Relaxed structures: TiRu

In TiRu, a fraction x of the Ti atoms was replaced by Ta. Every composition used one cell of 8 atoms with 4 of these sites, and the atoms and the lattice relaxed.

TaTi3Ru4 (Im-3m), relaxed in PBEsol (Quantum ESPRESSO):
{"group": "Im-3m", "cell": {"a": 6.144}, "sites": [["Ru", "8c", 0.25, 0.25, 0.25], ["Ta", "2a", 0, 0, 0], ["Ti", "6b", 0, 0, 0.5]]}

TaTiRu2 (P4/mmm), relaxed in r2SCAN (VASP):
{"group": "P4/mmm", "cell": {"a": 4.404, "c": 3.12}, "sites": [["Ru", "2e", 0, 0.5, 0.5], ["Ta", "1a", 0, 0, 0], ["Ti", "1c", 0.5, 0.5, 0]]}

Ta3TiRu4 (Im-3m), unstable to distortion according to a learned potential, relaxed in PBEsol (Quantum ESPRESSO):
{"group": "Im-3m", "cell": {"a": 6.238}, "sites": [["Ru", "8c", 0.25, 0.25, 0.25], ["Ta", "6b", 0, 0, 0.5], ["Ti", "2a", 0, 0, 0]]}

TaRu (Pm-3m), relaxed in r2SCAN (VASP):
{"group": "Pm-3m", "cell": {"a": 3.159}, "sites": [["Ru", "1b", 0.5, 0.5, 0.5], ["Ta", "1a", 0, 0, 0]]}
